Crystal record: BaSr2Pb3Se4S2 (C2)

BaSr2Pb3Se4S2 was modelled from CaPbS2 (R-3m) by replacing 33.3% of the Ca by Ba in an ordered pattern, then replacing Ca by Sr, then replacing 66.7% of the S by Se in an ordered pattern.

The geometry is from HSE06 (our DFT code, 420 eV cutoff) under symmetry constraints. Values from r2SCAN (our DFT code) follow a separate relaxation.

Computing times, on virtual CPUs of a shared AMD EPYC server
Method | k-points | One run
HSE06 (our DFT code) | 2×2×2 | 81 s on 1 CPU
r2SCAN (our DFT code) | 4×4×4 | 2.1 min on 1 CPU
GLLB-SC (GPAW) | 4×4×4 | not given
r2SCAN0 (our DFT code) | 2×2×2 | 1.7 min on 1 CPU
One run is the wall time to compute the 12-atom cell from scratch, at fixed geometry with those k-points, plus any analysis of its bands, orbitals and charges, which differs between methods. Semilocal runs correct the energies, forces and stresses of HSE06 (our DFT code) and r2SCAN0 (our DFT code) for a coarse k-mesh, and a single run's time leaves them out.

Spin-orbit coupling is left out of the properties listed below, though the crystal holds Pb. The formation energy's elemental references include the S8 molecule. The HSE06 k-mesh is coarse, which can put its gap about 0.05 eV off.

The crystal is monoclinic (C2). Its primitive cell in extended XYZ format, in Å:
12
Lattice="-6.6063 3.8114 -0.0065 6.6087 3.8156 0.013 -2.2134 -1.2779 -7.1851" pbc="T T T"
Se 4.332 2.521 -1.808
Se 0.006 2.597 -1.836
Se 0.046 0.047 -5.364
Se 2.143 3.831 -5.336
S -4.338 2.503 -1.815
S -2.212 3.73 -5.371
Ba 0.041 7.56 0.007
Sr 2.171 3.871 0.007
Sr -2.202 3.814 0
Pb -2.257 1.353 -3.593
Pb 0 5.075 -3.586
Pb -4.372 5.017 -3.593

Property | Method and value
Band gap (eV) | HSE06 gives 2.22, r2SCAN gives 1.96
Formation energy (eV/atom) | HSE06 gives −1.416, r2SCAN gives −1.522
Volume per atom (Å³) | HSE06 gives 30.16, r2SCAN gives 30.25

In HSE06 the gap is direct in this ordered cell. r2SCAN0 typically makes a semiconductor's gap 0.7 eV too wide. The hybrid r2SCAN0 in our DFT code disagrees on the band gap, giving 3.12 eV. GLLB-SC in the program GPAW disagrees on the band gap, giving 2.94 eV.

At 0 K, HSE06 finds no imaginary vibration at the zone centre. Its HSE06 energy of mixing from BaSr2Pb3S6 and BaSr2Pb3Se6 in the C2/m structure is +7 meV/atom.